Relaxed structures from a DFT study of interstitial Al in GeO2 (P3121)

They can include metastable forms and reference structures, such as a clean host or a free molecule. Learned potentials proposed many of the starting structures, and made any amorphous part.

A periodic cell (24 Ge and 48 O atoms), relaxed in DD-RSH-CAM:
72
Lattice="-4.9875 -8.6387 0 -9.9751 0 0 0 0 -11.3487" pbc="T T T"
O -9.226 -4.783 -10.796
O -4.238 -4.783 -10.796
O -6.732 -0.464 -10.796
O -1.744 -0.464 -10.796
O -13.689 -7.36 -10.01
O -8.701 -7.36 -10.01
O -11.195 -3.041 -10.01
O -6.207 -3.041 -10.01
Ge -10.196 -4.319 -9.457
Ge -5.208 -4.319 -9.457
Ge -7.702 0 -9.457
Ge -2.715 0 -9.457
O -11.193 -5.599 -8.905
O -6.205 -5.599 -8.905
O -8.699 -1.279 -8.905
O -3.712 -1.279 -8.905
O -11.72 -8.174 -8.118
O -6.733 -8.174 -8.118
O -9.226 -3.855 -8.118
O -4.239 -3.854 -8.118
Ge -11.111 -6.67 -7.566
Ge -6.124 -6.67 -7.566
Ge -8.618 -2.351 -7.566
Ge -3.63 -2.351 -7.566
O -9.505 -6.895 -7.013
O -4.517 -6.895 -7.013
O -7.011 -2.576 -7.013
O -2.024 -2.576 -7.013
O -11.999 -6.063 -6.227
O -7.011 -6.063 -6.227
O -9.505 -1.744 -6.227
O -4.518 -1.744 -6.226
Ge -8.618 -6.288 -5.674
Ge -3.63 -6.288 -5.674
Ge -6.124 -1.968 -5.674
Ge -1.137 -1.968 -5.674
O -9.226 -4.783 -5.122
O -4.238 -4.783 -5.122
O -6.732 -0.464 -5.122
O -1.745 -0.464 -5.122
O -13.689 -7.36 -4.335
O -8.701 -7.36 -4.335
O -11.195 -3.041 -4.335
O -6.207 -3.041 -4.335
Ge -10.196 -4.319 -3.783
Ge -5.208 -4.319 -3.783
Ge -7.702 0.001 -3.783
Ge -2.715 0 -3.783
O -11.193 -5.598 -3.231
O -6.205 -5.598 -3.231
O -8.699 -1.279 -3.231
O -3.712 -1.279 -3.231
O -11.72 -8.174 -2.444
O -6.733 -8.174 -2.444
O -9.226 -3.855 -2.444
O -4.239 -3.855 -2.444
Ge -11.112 -6.67 -1.892
Ge -6.124 -6.67 -1.892
Ge -8.618 -2.351 -1.892
Ge -3.63 -2.351 -1.892
O -9.505 -6.895 -1.339
O -4.518 -6.895 -1.339
O -7.011 -2.576 -1.339
O -2.024 -2.576 -1.339
O -11.999 -6.063 -0.552
O -7.011 -6.063 -0.552
O -9.505 -1.744 -0.552
O -4.518 -1.744 -0.552
Ge -8.618 -6.288 0
Ge -3.63 -6.288 0
Ge -6.124 -1.968 0
Ge -1.137 -1.968 0

A periodic cell (1 Al, 24 Ge and 48 O atoms, charge +3), relaxed in DD-RSH-CAM:
73
Lattice="-4.9875 -8.6387 0 -9.9751 0 0 0 0 -11.3487" pbc="T T T"
Ge -3.723 -6.421 -11.281
Ge -8.308 -6.224 -11.34
Ge -5.984 -1.886 -11.339
O -4.197 -4.886 -10.741
O -8.918 -4.76 -10.737
O -1.728 -0.552 -10.693
Al -10.618 -7.31 -10.637
O -6.457 -0.281 -10.549
O -8.784 -7.474 -10.14
O -11.184 -3.268 -10.136
O -6.159 -3.008 -10.071
O -13.798 -7.553 -9.995
Ge -10.084 -4.402 -9.52
Ge -5.233 -4.33 -9.464
Ge -2.74 -0.11 -9.397
Ge -7.834 -0.135 -9.32
O -10.849 -6.048 -9.245
O -6.303 -5.593 -8.989
O -8.676 -1.545 -8.956
O -3.834 -1.304 -8.89
O -11.81 -8.226 -8.055
O -6.852 -8.11 -8.097
O -4.284 -3.896 -8.111
O -9.38 -4.01 -8.024
Ge -6.228 -6.597 -7.57
Ge -11.126 -6.744 -7.54
Ge -8.682 -2.513 -7.495
Ge -3.715 -2.385 -7.528
O -4.618 -6.822 -7.036
O -7.07 -2.691 -6.979
O -2.083 -2.546 -7.044
O -9.567 -6.939 -6.922
O -12.109 -5.833 -6.512
O -7.114 -5.943 -6.262
O -9.568 -1.74 -6.263
O -4.601 -1.734 -6.225
Ge -3.679 -6.127 -5.774
Ge -6.199 -1.978 -5.668
Ge -1.209 -1.912 -5.705
Ge -8.671 -6.224 -5.618
O -4.223 -4.617 -5.18
O -6.814 -0.436 -5.229
O -1.806 -0.38 -5.216
O -9.336 -4.729 -5.108
O -13.568 -7.155 -4.394
O -6.26 -2.978 -4.274
O -11.224 -2.907 -4.298
O -8.697 -7.248 -4.235
Ge -12.684 -8.526 -3.873
Ge -7.707 -8.598 -3.831
Ge -5.182 -4.223 -3.804
Ge -10.164 -4.122 -3.737
O -6.101 -5.599 -3.328
O -3.72 -1.22 -3.253
O -8.744 -1.052 -3.185
O -11.18 -5.327 -3.004
O -11.593 -8.083 -2.586
O -6.693 -8.188 -2.489
O -9.103 -3.69 -2.457
O -4.269 -3.784 -2.409
Ge -5.95 -6.721 -2.066
Ge -11.127 -6.605 -1.935
Ge -3.583 -2.291 -1.927
Ge -8.591 -2.156 -1.883
O -4.365 -6.931 -1.427
O -1.985 -2.568 -1.369
O -6.971 -2.24 -1.316
O -9.713 -6.899 -0.885
O -6.79 -6.114 -0.649
O -9.484 -1.689 -0.485
O -4.404 -1.604 -0.545
O -11.955 -6.464 -0.327
Ge -11.094 -2.02 0

A periodic cell (1 Al, 24 Ge and 48 O atoms, charge +2, net moment 1 μB), relaxed in DD-RSH-CAM:
73
Lattice="-4.9875 -8.6387 0 -9.9751 0 0 0 0 -11.3487" pbc="T T T"
Ge -8.543 -6.313 -11.326
Ge -6.14 -1.916 -11.28
O -9.161 -4.778 -10.86
O -4.281 -4.695 -10.876
O -1.757 -0.438 -10.888
O -6.773 -0.41 -10.722
O -11.052 -2.939 -10.065
O -13.752 -7.227 -9.986
O -8.651 -7.327 -9.942
O -6.148 -2.925 -9.876
Ge -7.631 -8.632 -9.491
Ge -12.773 -8.505 -9.461
Ge -10.112 -4.261 -9.543
Ge -5.146 -4.265 -9.455
O -11.145 -5.468 -8.894
O -6.163 -5.522 -8.896
O -3.603 -1.293 -8.906
O -8.785 -1.12 -8.823
O -6.638 -8.174 -8.165
O -4.055 -3.891 -8.165
O -9.08 -3.831 -8.207
O -11.836 -8.011 -8.062
Ge -8.574 -2.322 -7.657
Ge -6.106 -6.647 -7.604
Ge -3.417 -2.405 -7.609
Ge -11.181 -6.469 -7.527
O -4.532 -6.885 -6.963
O -1.796 -2.591 -7.042
O -9.675 -6.99 -6.869
O -7.034 -2.273 -6.821
Ge -5.797 -0.867 -6.609
O -7.077 -6.055 -6.313
O -4.36 -1.79 -6.277
O -12.08 -5.887 -6.192
O -9.297 -2.052 -6.017
Ge -8.611 -6.353 -5.648
Ge -3.716 -6.159 -5.644
Ge -11.048 -2.068 -5.579
O -9.235 -4.848 -5.094
O -4.397 -4.702 -5.098
O -6.775 -0.616 -5.057
O -1.597 -0.537 -5.062
Al -7.664 -2.227 -5.032
O -8.652 -7.477 -4.36
O -13.665 -7.305 -4.332
O -11.206 -3.151 -4.277
O -6.703 -3.316 -4.224
Ge -5.449 -4.352 -3.769
Ge -2.652 -0.086 -3.753
Ge -12.629 -8.48 -3.714
Ge -10.219 -4.447 -3.738
O -8.445 -1.424 -3.456
O -6.223 -5.806 -3.284
O -3.7 -1.342 -3.266
O -11.182 -5.736 -3.187
O -9.208 -3.895 -2.464
O -6.68 -8.307 -2.394
O -4.483 -3.833 -2.442
O -11.736 -8.204 -2.314
Ge -6.091 -6.776 -1.882
Ge -8.599 -2.396 -1.93
Ge -3.742 -2.388 -1.901
Ge -11.079 -6.696 -1.761
O -4.456 -6.921 -1.368
O -9.47 -6.954 -1.279
O -2.149 -2.696 -1.324
O -7.07 -2.575 -1.221
O -9.619 -1.607 -0.819
O -4.578 -1.674 -0.573
O -6.944 -6.12 -0.544
O -11.983 -6.029 -0.474
Ge -1.186 -1.942 -0.123
Ge -3.658 -6.207 -0.028

A periodic cell (1 Al, 24 Ge and 48 O atoms, charge +1), relaxed in DD-RSH-CAM:
73
Lattice="-4.9875 -8.6387 0 -9.9751 0 0 0 0 -11.3487" pbc="T T T"
Ge -8.606 -6.329 -11.307
Ge -6.173 -1.91 -11.278
O -4.362 -4.694 -10.914
O -1.805 -0.408 -10.879
O -9.198 -4.791 -10.832
O -6.809 -0.395 -10.767
O -13.86 -7.266 -10.062
O -11.043 -2.878 -10.067
O -8.711 -7.365 -9.94
O -6.141 -2.895 -9.856
Ge -7.659 -8.634 -9.454
Ge -12.786 -8.457 -9.49
Ge -10.112 -4.196 -9.513
Ge -5.15 -4.248 -9.452
O -6.169 -5.498 -8.876
O -11.237 -5.303 -8.865
O -3.566 -1.323 -8.837
O -8.739 -1.092 -8.804
O -11.834 -7.856 -8.208
O -3.992 -3.941 -8.214
O -9.018 -3.779 -8.238
O -6.662 -8.134 -8.148
Ge -6.076 -6.626 -7.588
Ge -11.165 -6.41 -7.572
Ge -3.356 -2.486 -7.569
Ge -8.454 -2.297 -7.648
O -9.532 -6.637 -7.086
O -1.7 -2.646 -7.076
O -4.491 -6.895 -6.989
O -6.958 -2.307 -6.798
Ge -5.49 -0.755 -6.509
O -12.028 -5.956 -6.15
O -6.979 -6.046 -6.242
O -4.24 -1.989 -6.183
O -9.242 -2.048 -6.014
Ge -8.574 -6.296 -5.7
Ge -3.675 -6.227 -5.633
Ge -10.98 -2.108 -5.602
O -4.37 -4.774 -5.084
Al -7.567 -2.236 -5.073
O -1.571 -0.588 -5.079
O -9.146 -4.842 -4.989
O -6.742 -0.663 -4.921
O -8.698 -7.574 -4.551
O -13.691 -7.364 -4.322
O -11.185 -3.182 -4.293
O -6.689 -3.335 -4.179
Ge -5.435 -4.382 -3.783
Ge -2.683 -0.119 -3.833
Ge -12.666 -8.55 -3.679
Ge -10.215 -4.465 -3.7
O -8.511 -1.475 -3.417
O -6.271 -5.803 -3.29
O -3.738 -1.347 -3.286
O -11.199 -5.761 -3.192
O -4.458 -3.86 -2.456
O -6.773 -8.297 -2.442
O -9.286 -3.924 -2.363
O -11.838 -8.207 -2.243
Ge -6.165 -6.786 -1.903
Ge -8.637 -2.413 -1.906
Ge -3.764 -2.39 -1.918
Ge -11.15 -6.703 -1.749
O -4.527 -6.918 -1.406
O -9.54 -6.957 -1.261
O -2.17 -2.657 -1.324
O -7.116 -2.622 -1.178
O -9.641 -1.572 -0.812
O -4.617 -1.683 -0.597
O -7.012 -6.151 -0.549
O -12.06 -5.999 -0.486
Ge -3.737 -6.207 -0.06
Ge -1.208 -1.899 -0.122

A periodic cell (1 Al, 24 Ge and 48 O atoms, charge +3), relaxed in HSE06:
73
Lattice="-4.9875 -8.6387 0 -9.9751 0 0 0 0 -11.3487" pbc="T T T"
Ge -8.632 -6.23 -11.315
Ge -3.715 -6.236 -11.327
Ge -6.203 -1.904 -11.26
O -9.328 -4.669 -10.948
O -4.271 -4.655 -10.881
O -1.859 -0.321 -10.859
O -6.944 -0.409 -10.785
O -11.244 -2.903 -9.977
O -13.87 -7.264 -9.928
O -8.792 -7.224 -9.901
O -6.243 -2.936 -9.871
Ge -5.194 -4.262 -9.458
Ge -10.243 -4.245 -9.521
Ge -12.808 -8.516 -9.371
Ge -7.752 -8.534 -9.427
O -6.225 -5.551 -8.933
O -11.281 -5.486 -8.904
O -3.747 -1.239 -8.915
O -8.883 -1.102 -8.687
O -9.142 -3.881 -8.195
O -6.748 -8.155 -8.054
O -11.727 -8.111 -8.067
O -4.13 -3.902 -8.115
Ge -11.103 -6.573 -7.566
Ge -6.047 -6.636 -7.599
Ge -8.529 -2.39 -7.618
Ge -3.469 -2.379 -7.649
O -4.418 -6.905 -7.054
O -9.45 -6.813 -7.078
O -6.878 -2.536 -7.112
O -1.794 -2.541 -7.146
O -6.893 -5.969 -6.198
O -4.269 -1.84 -6.158
O -11.904 -5.972 -6.114
O -9.275 -2.234 -5.896
Ge -5.935 -1.889 -5.809
Ge -13.567 -6.266 -5.672
Ge -8.506 -6.336 -5.728
Ge -11.101 -2.076 -5.631
O -6.531 -0.41 -5.154
O -4.258 -4.759 -5.098
O -9.116 -4.758 -5.016
O -1.559 -0.523 -5.041
O -6.496 -3.166 -4.559
Al -8.322 -3.097 -4.485
O -13.679 -7.422 -4.351
O -8.693 -7.411 -4.393
O -11.406 -3.249 -4.369
Ge -12.556 -8.611 -3.826
Ge -10.455 -4.561 -3.798
Ge -5.333 -4.412 -3.796
Ge -2.698 -0.052 -3.777
O -8.429 -1.513 -3.441
O -6.395 -5.664 -3.278
O -3.801 -1.315 -3.326
O -11.34 -5.833 -3.158
O -9.121 -3.719 -2.867
O -6.755 -8.258 -2.378
O -4.522 -3.801 -2.413
O -11.759 -8.36 -2.314
Ge -6.178 -6.702 -1.86
Ge -3.785 -2.315 -1.895
Ge -8.668 -2.323 -1.807
Ge -11.145 -6.847 -1.706
O -4.51 -6.856 -1.405
O -2.158 -2.627 -1.358
O -9.466 -6.926 -1.344
O -7.106 -2.672 -1.224
O -9.688 -1.577 -0.687
O -4.628 -1.588 -0.561
O -7.003 -5.998 -0.507
O -12.005 -6.109 -0.415
Ge -1.32 -1.877 -0.028

A periodic cell (1 Al, 24 Ge and 48 O atoms, charge +2, atomic moments summing to 0.8 μB), relaxed in r2SCAN:
73
Lattice="-4.9875 -8.6387 0 -9.9751 0 0 0 0 -11.3487" pbc="T T T"
O -6.245 -0.114 -10.986
O -9.148 -4.724 -10.897
O -4.295 -4.656 -10.867
O -1.644 -0.468 -10.855
Al -11.737 -7.417 -10.083
O -13.586 -7.351 -10.047
O -8.698 -7.327 -9.966
O -11.285 -3.143 -9.994
O -6.278 -2.81 -9.961
Ge -10.175 -4.405 -9.516
Ge -5.304 -4.17 -9.476
Ge -2.693 -0.056 -9.51
O -11.084 -5.939 -9.091
O -6.386 -5.497 -9.02
O -8.821 -1.494 -8.933
O -3.766 -1.289 -8.905
Ge -13.902 -8.387 -8.478
O -11.973 -8.087 -8.292
O -6.547 -8.174 -8.212
O -4.241 -3.94 -8.089
O -9.298 -4.148 -8.012
Ge -6.282 -6.529 -7.603
Ge -8.637 -2.58 -7.528
Ge -3.618 -2.388 -7.528
Ge -11.131 -6.764 -7.423
O -4.546 -6.746 -7.125
O -1.95 -2.668 -7.053
O -9.491 -7.073 -6.957
O -6.959 -2.77 -7.042
O -7.059 -5.974 -6.151
O -12.011 -5.883 -6.21
O -9.436 -1.757 -6.172
O -4.494 -1.681 -6.17
Ge -3.697 -6.118 -5.653
Ge -6.162 -1.95 -5.686
Ge -8.694 -6.285 -5.561
Ge -1.135 -1.966 -5.65
O -1.825 -0.389 -5.26
O -6.846 -0.348 -5.337
O -4.354 -4.571 -5.203
O -9.393 -4.741 -5.136
O -13.821 -7.271 -4.343
O -8.834 -7.363 -4.186
O -11.291 -2.947 -4.2
O -6.355 -2.901 -4.209
Ge -12.754 -8.6 -3.861
Ge -2.8 -0.097 -3.812
Ge -10.241 -4.251 -3.654
Ge -5.324 -4.248 -3.744
O -6.353 -5.633 -3.372
O -3.797 -1.441 -3.293
O -8.789 -1.263 -3.282
O -11.35 -5.496 -3.061
O -11.679 -8.237 -2.509
O -6.73 -8.346 -2.447
O -4.253 -4.03 -2.362
O -9.058 -3.911 -2.398
Ge -6.132 -6.758 -2.04
Ge -11.073 -6.739 -1.854
Ge -3.528 -2.487 -1.891
Ge -8.483 -2.318 -1.888
O -4.432 -6.961 -1.551
O -9.4 -6.94 -1.383
O -1.838 -2.752 -1.448
O -6.799 -2.448 -1.406
O -6.814 -6.112 -0.535
O -9.35 -1.749 -0.458
O -4.228 -1.825 -0.423
O -11.985 -6.294 -0.307
Ge -3.839 -6.218 -0.103
Ge -8.481 -6.279 -0.031
Ge -11.024 -2.045 -0.033
Ge -5.945 -1.765 -0.01
